Crystal record: CuInSe2 (Amm2)

This crystal was derived from CuInSe2 (I-42d) by rearranging the Cu and In atoms into a pattern of space group Amm2.

The geometry is from PBE (GPAW, 550 eV cutoff) under symmetry constraints. Values from the machine-learned potential MACE-MPA-0 follow a separate relaxation.

Computing times, on virtual CPUs of a shared server
Method | k-points | One run
PBE (GPAW) | 4×4×3 | 2.8 min on 4 CPUs
LAK (VASP) | 4×4×3 | not given
MACE-MPA-0 | n/a | 1.3 s on 1 CPU
One run is the wall time to compute the 16-atom cell from scratch, at fixed geometry with those k-points, plus any analysis of its bands, orbitals and charges, which differs between methods.

The crystal is orthorhombic (Amm2). Its primitive cell in extended XYZ format, in Å:
16
Lattice="-2.9506 2.9506 5.8434 2.9506 -2.9506 5.8434 5.9147 5.9147 0" pbc="T T T"
Cu -2.868 2.868 5.77
Cu -0.089 2.862 3.063
Cu -0.083 0.083 5.77
Cu 3.053 6.004 3.063
In 2.844 3.07 5.934
In 3.084 6.034 8.635
In 0.12 5.795 5.934
In -0.12 2.831 8.635
Se 1.24 1.499 1.459
Se 4.674 4.416 7.303
Se 1.499 1.24 7.303
Se 4.416 4.674 1.459
Se -1.475 1.475 4.405
Se 4.433 1.482 4.355
Se 1.482 4.433 4.128
Se 1.475 -1.475 4.592

In has 4 Se at 2.63 to 2.75 Å; Cu has 4 Se at 2.38 to 2.50 Å.

Formation energy (eV/atom): PBE gives −0.389, MACE-MPA-0 gives −0.393
Volume per atom (Å³): PBE gives 25.50, MACE-MPA-0 gives 25.43
Bulk modulus (GPa): MACE-MPA-0 gives 46

It has no band gap in PBE.

A sample of this composition has been made, with a cell that fits I-42d (quoted by Mobarak et al., 2020).

At 0 K, MACE-MPA-0 finds no imaginary vibration at the zone centre. In PBE another ordering, of space group Fdd2, lies 56 meV/atom lower.